Relaxed structures from a DFT study of C on Ga's site in GaAs (F-43m)

They can include metastable forms, forms that only their symmetry keeps from distorting, and reference structures, such as a clean host or a free molecule. Many lattices were held, and may come from another functional.

A supercell with the defect (32 As, 1 C and 31 Ga atoms, charge -1), relaxed in r2SCAN:
64
Lattice="0 11.3437 0 -11.3437 0 0 0 0 11.3437" pbc="T T T"
Ga -8.563 2.778 0.01
Ga -5.671 5.67 0.001
Ga 0.001 5.67 0.001
Ga -2.779 8.562 0.011
Ga -5.671 11.342 0.001
C 0.001 11.342 0.001
As -10.078 1.263 1.266
As -1.264 10.077 1.267
As -4.249 1.416 1.419
As -7.112 4.23 1.408
As -1.417 4.248 1.419
As -9.926 7.093 1.418
As -4.231 7.111 1.408
As -7.094 9.925 1.418
Ga -8.563 0.008 2.781
Ga -11.334 2.778 2.781
Ga -5.68 2.832 2.835
Ga -8.51 5.661 2.835
Ga -2.833 5.68 2.835
Ga -5.662 8.509 2.835
Ga -0.009 8.562 2.781
Ga -2.779 11.333 2.781
As -7.112 1.406 4.232
As -9.936 4.23 4.232
As -1.407 7.111 4.232
As -4.231 9.935 4.232
As -1.417 1.416 4.25
As -4.251 4.25 4.253
As -7.092 7.091 4.253
As -9.926 9.925 4.25
Ga -8.51 2.832 5.664
Ga -2.833 2.832 5.682
Ga -5.671 5.67 5.673
Ga 0 5.67 5.673
Ga -8.509 8.509 5.682
Ga -2.833 8.509 5.664
Ga -5.671 11.342 5.673
Ga 0.001 11.342 5.673
As -9.926 1.416 7.096
As -4.23 1.406 7.114
As -7.092 4.25 7.093
As -1.407 4.23 7.114
As -9.936 7.111 7.113
As -4.251 7.091 7.093
As -7.112 9.935 7.113
As -1.417 9.925 7.096
Ga -5.662 2.832 8.511
Ga -8.51 5.68 8.511
Ga -2.833 5.661 8.511
Ga -5.68 8.509 8.511
Ga -2.779 0.008 8.565
Ga -0.009 2.778 8.565
Ga -11.333 8.562 8.565
Ga -8.563 11.333 8.565
As -7.094 1.416 9.927
As -9.926 4.248 9.927
As -4.23 4.23 9.938
As -7.112 7.111 9.937
As -1.417 7.093 9.928
As -4.248 9.925 9.928
As -1.264 1.264 10.08
As -10.078 10.077 10.08
Ga -2.779 2.779 11.335
Ga -8.563 8.562 11.335

A supercell with the defect (108 As, 1 C and 107 Ga atoms, charge -1), relaxed in r2SCAN:
216
Lattice="0 17.0155 0 -17.0155 0 0 0 0 17.0155" pbc="T T T"
C -0.001 -0.001 0.001
Ga -14.253 2.763 0.024
Ga -8.509 2.833 0.002
Ga -11.364 5.651 0.006
Ga -0.002 5.663 0.002
Ga -14.183 8.506 0.002
Ga -2.833 8.507 0
Ga -5.648 11.367 0
Ga -8.508 14.183 0
Ga -11.352 17.014 0.002
As -15.756 1.259 1.304
As -1.256 15.759 1.256
As -9.931 1.417 1.42
As -4.249 1.423 1.411
As -12.798 4.218 1.411
As -1.416 4.241 1.416
As -7.088 4.254 1.416
As -15.598 7.084 1.42
As -9.932 7.083 1.414
As -4.252 7.087 1.418
As -12.762 9.928 1.416
As -7.079 9.937 1.412
As -1.417 9.929 1.417
As -15.592 12.767 1.411
As -9.929 12.764 1.418
As -4.21 12.806 1.4
As -12.774 15.6 1.416
As -7.086 15.599 1.417
Ga -14.229 0.017 2.785
Ga -8.508 0 2.833
Ga -2.765 0.015 2.765
Ga -16.998 2.787 2.785
Ga -11.357 2.833 2.836
Ga -5.668 2.835 2.831
Ga -14.182 5.658 2.836
Ga -8.508 5.672 2.833
Ga -2.83 5.665 2.83
Ga -11.344 8.507 2.833
Ga -5.666 8.514 2.831
Ga 0 8.507 2.833
Ga -14.181 11.347 2.831
Ga -8.502 11.35 2.831
Ga -2.828 11.364 2.828
Ga -11.35 14.186 2.83
Ga -5.651 14.187 2.828
Ga -17 14.25 2.765
As -12.788 1.412 4.234
As -1.411 1.423 4.249
As -15.603 4.228 4.234
As -9.929 4.252 4.25
As -12.764 7.087 4.25
As -4.246 9.935 4.246
As -7.08 12.769 4.246
As -1.4 12.806 4.21
As -15.592 15.605 4.249
As -4.21 15.616 4.21
As -7.088 1.418 4.251
As -4.253 4.253 4.253
As -7.088 7.093 4.25
As -1.418 7.087 4.252
As -15.598 9.927 4.251
As -9.923 9.928 4.25
As -12.762 12.763 4.253
As -9.929 15.598 4.252
Ga -5.648 0 5.648
Ga 0 11.367 5.648
Ga -17.014 0.002 5.666
Ga -11.355 0.008 5.656
Ga -14.18 2.835 5.664
Ga -8.511 2.833 5.672
Ga -2.831 2.835 5.668
Ga -17.008 5.66 5.656
Ga -11.346 5.669 5.671
Ga -5.67 5.673 5.67
Ga -14.182 8.505 5.672
Ga -8.506 8.509 5.67
Ga -2.831 8.514 5.666
Ga -11.342 11.346 5.67
Ga -5.665 11.35 5.665
Ga -14.181 14.184 5.668
Ga -8.502 14.184 5.666
Ga -2.828 14.187 5.652
As -15.597 1.418 7.09
As -9.933 1.415 7.088
As -4.251 1.418 7.088
As -12.766 4.25 7.092
As -7.089 4.253 7.089
As -1.416 4.254 7.088
As -15.6 7.082 7.088
As -9.926 7.089 7.089
As -4.25 7.093 7.088
As -12.762 9.926 7.089
As -7.086 9.929 7.086
As -1.412 9.937 7.079
As -15.598 12.765 7.088
As -9.923 12.765 7.088
As -4.246 12.769 7.08
As -12.762 15.6 7.088
As -7.079 15.604 7.079
As -1.417 15.599 7.086
Ga -8.505 0.003 8.505
Ga -2.833 0 8.508
Ga -11.348 2.832 8.511
Ga -5.672 2.833 8.511
Ga -0.002 2.833 8.509
Ga -14.183 5.668 8.511
Ga -8.509 5.669 8.509
Ga -2.833 5.672 8.508
Ga -17.013 8.51 8.505
Ga -11.346 8.506 8.509
Ga -5.67 8.509 8.506
Ga -14.182 11.344 8.511
Ga -8.506 11.346 8.506
Ga -2.831 11.35 8.502
Ga -11.344 14.183 8.508
Ga -5.666 14.184 8.502
Ga 0 14.183 8.508
Ga -14.183 17.014 8.509
As -12.769 1.415 9.933
As -7.088 1.415 9.933
As -1.42 1.417 9.931
As -15.6 4.247 9.933
As -9.929 4.25 9.929
As -4.25 4.252 9.929
As -12.765 7.086 9.929
As -7.089 7.089 9.926
As -1.414 7.083 9.933
As -15.6 9.927 9.933
As -9.926 9.926 9.926
As -4.25 9.928 9.923
As -12.764 12.766 9.929
As -7.088 12.765 9.923
As -1.418 12.764 9.929
As -15.598 15.596 9.931
As -9.932 15.601 9.933
As -4.252 15.598 9.929
Ga -8.511 2.832 11.348
Ga -11.347 5.668 11.347
Ga -5.671 5.669 11.346
Ga -14.183 8.505 11.348
Ga -8.509 8.506 11.346
Ga -2.833 8.507 11.344
Ga -11.346 11.344 11.346
Ga -5.67 11.346 11.342
Ga -8.508 14.183 11.344
Ga -5.656 0.008 11.355
Ga -14.19 2.825 11.358
Ga -2.836 2.833 11.357
Ga -0.005 5.651 11.365
Ga -17.008 11.359 11.355
Ga -14.182 14.179 11.357
Ga -2.83 14.186 11.35
Ga -11.364 17.01 11.365
Ga -0.002 17.014 11.352
As -15.607 1.408 12.782
As -9.933 1.415 12.769
As -4.234 1.412 12.788
As -12.767 4.248 12.767
As -7.092 4.25 12.766
As -1.411 4.218 12.798
As -15.6 7.082 12.769
As -9.929 7.086 12.765
As -4.25 7.087 12.764
As -12.766 9.924 12.766
As -7.089 9.926 12.762
As -1.416 9.928 12.762
As -15.603 12.782 12.788
As -9.929 12.766 12.764
As -4.253 12.763 12.762
As -12.798 15.605 12.798
As -7.088 15.6 12.762
As -1.416 15.6 12.774
Ga -2.785 0.017 14.229
Ga -11.358 2.825 14.19
Ga -5.664 2.835 14.18
Ga -14.19 5.657 14.19
Ga -8.511 5.668 14.183
Ga -2.836 5.658 14.182
Ga -11.348 8.505 14.183
Ga -5.672 8.505 14.182
Ga -0.002 8.506 14.183
Ga -8.511 11.344 14.182
Ga -2.831 11.347 14.181
Ga -14.18 11.352 14.18
Ga -16.998 14.23 14.229
Ga -11.357 14.179 14.182
Ga -5.668 14.184 14.181
Ga -8.509 17.014 14.183
Ga -0.024 2.763 14.253
Ga -14.253 16.992 14.253
As -12.782 1.408 15.607
As -7.09 1.418 15.597
As -15.607 4.233 15.607
As -9.933 4.247 15.6
As -4.234 4.228 15.604
As -12.769 7.082 15.6
As -7.088 7.082 15.6
As -1.42 7.084 15.598
As -15.597 9.926 15.597
As -9.933 9.927 15.6
As -4.251 9.927 15.598
As -12.788 12.782 15.604
As -7.088 12.765 15.598
As -1.411 12.767 15.592
As -9.931 15.596 15.598
As -4.249 15.605 15.592
As -1.304 1.259 15.757
As -15.756 15.711 15.757
Ga -5.666 0.002 17.014
Ga -2.785 2.787 16.998
Ga -5.656 5.66 17.008
Ga -8.505 8.51 17.013
Ga -17.014 11.35 17.014
Ga -11.355 11.359 17.008
Ga -14.229 14.23 16.998
Ga -2.765 14.25 17

A supercell with the defect (32 As, 1 C and 31 Ga atoms, charge -1), relaxed in HSE06 with r2SCAN's correction to the forces for the k-mesh:
64
Lattice="0 11.3332 0 -11.3332 0 0 0 0 11.3332" pbc="T T T"
Ga -5.668 -0.001 0.001
Ga -8.56 2.774 0.012
Ga -5.666 5.667 0
Ga -0.001 5.665 0.001
Ga -2.773 8.56 0.007
C -0.001 11.332 0.001
As -10.077 1.256 1.26
As -1.254 10.079 1.254
As -4.246 1.416 1.415
As -7.107 4.227 1.404
As -1.416 4.243 1.416
As -9.917 7.087 1.415
As -4.224 7.11 1.403
As -7.09 9.917 1.416
Ga -8.559 0.01 2.777
Ga -11.323 2.774 2.777
Ga -5.676 2.831 2.831
Ga -8.502 5.657 2.831
Ga -2.831 5.676 2.83
Ga -5.657 8.503 2.83
Ga -0.006 8.559 2.774
Ga -2.774 11.327 2.774
As -7.106 1.406 4.226
As -1.415 1.416 4.246
As -9.927 4.227 4.226
As -4.247 4.249 4.247
As -7.084 7.086 4.247
As -1.404 7.11 4.224
As -9.917 9.918 4.246
As -4.224 9.93 4.224
Ga -5.666 0 5.666
Ga -8.504 2.83 5.659
Ga -2.831 2.831 5.676
Ga -5.667 5.666 5.667
Ga -0.001 5.667 5.666
Ga -8.502 8.502 5.676
Ga -2.83 8.503 5.657
Ga -0.001 11.332 5.669
As -9.918 1.415 7.09
As -4.226 1.406 7.106
As -7.085 4.248 7.085
As -1.404 4.226 7.107
As -9.927 7.107 7.106
As -4.246 7.086 7.085
As -7.106 9.929 7.106
As -1.416 9.917 7.09
Ga -5.659 2.83 8.504
Ga -8.504 5.675 8.503
Ga -2.831 5.657 8.502
Ga -5.676 8.502 8.502
Ga -2.777 0.011 8.559
Ga -0.012 2.773 8.56
Ga -11.323 8.556 8.56
Ga -8.559 11.321 8.56
As -7.089 1.415 9.918
As -9.918 4.244 9.918
As -4.226 4.228 9.927
As -7.106 7.107 9.927
As -1.415 7.087 9.917
As -4.246 9.918 9.917
As -1.259 1.256 10.077
As -10.076 10.074 10.077
Ga -2.777 2.774 11.323
Ga -8.559 8.556 11.323

A supercell with the defect (32 As, 1 C and 31 Ga atoms, charge -1), relaxed in PBEsol with r2SCAN's correction to the forces for the k-mesh:
64
Lattice="0 11.3667 0 -11.3667 0 0 0 0 11.3667" pbc="T T T"
Ga -5.684 0 0
C 0 0 0
Ga -8.589 2.777 0
Ga -2.778 2.777 0
Ga -5.684 5.683 0
Ga 0 5.683 0
Ga -8.589 8.589 0
Ga -2.778 8.589 0
As -10.131 1.236 1.235
As -1.235 10.131 1.235
As -4.262 1.422 1.422
As -7.134 4.233 1.406
As -1.422 4.263 1.422
As -9.944 7.105 1.422
As -4.232 7.135 1.406
As -7.104 9.945 1.422
Ga -8.589 0 2.778
Ga -2.778 0 2.778
Ga -5.698 2.841 2.841
Ga 0 2.777 2.778
Ga -8.526 5.669 2.841
Ga -2.841 5.697 2.841
Ga -5.669 8.525 2.841
Ga 0 8.589 2.778
As -7.134 1.406 4.232
As -9.96 4.233 4.232
As -1.405 7.135 4.232
As -4.232 9.961 4.232
As -1.422 1.422 4.262
As -4.259 4.26 4.26
As -7.106 7.107 4.26
As -9.944 9.945 4.262
Ga -5.684 0 5.684
Ga 0 0 5.684
Ga -8.526 2.841 5.669
Ga -2.841 2.841 5.698
Ga -5.684 5.683 5.684
Ga 0 5.683 5.684
Ga -8.526 8.525 5.698
Ga -2.841 8.525 5.669
As -9.944 1.422 7.104
As -4.232 1.406 7.134
As -1.405 4.233 7.134
As -7.106 4.26 7.106
As -9.96 7.135 7.134
As -4.259 7.107 7.106
As -1.422 9.945 7.104
As -7.134 9.961 7.134
Ga -5.669 2.841 8.526
Ga -8.526 5.697 8.526
Ga -2.841 5.669 8.526
Ga -5.698 8.525 8.526
Ga -8.589 0 8.589
Ga -2.778 0 8.589
Ga 0 2.777 8.589
Ga 0 8.589 8.589
As -7.104 1.422 9.944
As -9.944 4.263 9.944
As -1.422 7.105 9.944
As -4.262 9.945 9.944
As -4.232 4.233 9.96
As -7.134 7.135 9.96
As -1.235 1.236 10.131
As -10.131 10.131 10.131
